Relaxed structures: Mn5Ge

Films of Mn5Ge with (100) faces were cut to different thicknesses. Each has the bulk's composition, and bare surfaces. The in-plane lattice was held at the bulk's, and all atoms relaxed.

The (100) surface of Mn5Ge (Cmmm), 3.7 Å film, spin-polarized, relaxed in PBEsol (doubtful):
12
Lattice="3.6923 0 0 0 9.7201 0 0 0 14.8597" pbc="T T F"
Ge 1.846 0 6.124
Mn 0 4.86 6.4
Mn 0 1.53 6.533
Mn 0 8.19 6.533
Mn 1.846 3.383 6.577
Mn 1.846 6.337 6.577
Mn 1.846 1.477 8.282
Mn 0 3.33 8.326
Mn 0 6.39 8.326
Mn 1.846 8.243 8.282
Mn 0 0 8.46
Ge 1.846 4.86 8.736

The (100) surface of Mn5Ge (Cmmm), 7.4 Å film, spin-polarized, relaxed in PBEsol (doubtful):
24
Lattice="3.6923 0 0 0 9.7201 0 0 0 18.579" pbc="T T F"
Ge 1.846 0 6.388
Mn 1.846 3.3 6.487
Mn 1.846 6.42 6.487
Mn 0 1.597 6.58
Mn 0 8.124 6.58
Mn 0 4.86 6.773
Mn 1.846 1.752 8.327
Mn 0 3.113 8.326
Mn 0 6.607 8.326
Mn 1.846 7.968 8.327
Mn 0 0 8.367
Ge 1.846 4.86 8.476
Ge 1.846 0 10.103
Mn 0 4.86 10.212
Mn 0 1.747 10.253
Mn 1.846 3.108 10.252
Mn 1.846 6.612 10.252
Mn 0 7.973 10.253
Mn 0 0 11.806
Mn 0 3.264 11.999
Mn 0 6.457 11.999
Mn 1.846 1.56 12.092
Mn 1.846 8.161 12.092
Ge 1.846 4.86 12.191
